Crystal record: AgAu2Ga (F-43m)

This crystal was built from AgCu2Al (F-43m; itself made from Cu3Al by substitution) by replacing Al by In, then replacing Cu by Au, then replacing In by Ga.

We optimised the atoms and lattice with plane-wave PBEsol in VASP, keeping the symmetry. For comparison we relaxed it with the machine-learned potential PET-MAD-S 1.6.

Computing times, on virtual CPUs of a shared server
Method | k-points | One run
PBEsol (VASP) | 10×10×10 | 23 s on 1 CPU
PET-MAD-S 1.6 | n/a | under 1 s on 1 CPU
One run is the wall time to compute the 4-atom cell from scratch, at fixed geometry with those k-points, plus any analysis of its bands, orbitals and charges, which differs between methods.

A machine-learned potential finds that this structure, once disturbed, distorts and gains at least 50 meV per atom. The density of states is a broadened average over interpolated bands, and can be 20% or more from the value at the Fermi level itself. The Fermi velocity is from interpolated bands, which at times puts it 10 to 20% too low.

Property | Method and value
Formation energy (eV/atom) | PBEsol gives −0.053, PET-MAD-S 1.6 gives 0.007
Volume per atom (Å³) | PBEsol gives 16.72, PET-MAD-S 1.6 gives 17.29
Density of states at E_F (states/eV per atom) | PBEsol gives 0.36
Highest phonon at Γ (cm⁻¹) | PBEsol gives 135, PET-MAD-S 1.6 gives 119
Mean Fermi velocity (10⁵ m/s) | PBEsol gives 9.0

It has no band gap in PBEsol. Local-orbital RPBE in the program SIESTA disagrees on the volume per atom, giving 18.65 Å³.

At 0 K, PBEsol finds no imaginary vibration at the zone centre, though PET-MAD-S 1.6 finds it unstable against strain.

data_AgAu2Ga
_symmetry_space_group_name_H-M 'F-43m'
_symmetry_Int_Tables_number 216
_cell_length_a 6.443
_cell_length_b 6.443
_cell_length_c 6.443
_cell_angle_alpha 90
_cell_angle_beta 90
_cell_angle_gamma 90
loop_
_atom_site_label
_atom_site_fract_x
_atom_site_fract_y
_atom_site_fract_z
Ga1 0 0 0
Au1 0 0 0.5
Au2 0.25 0.25 0.75
Ag1 0.25 0.25 0.25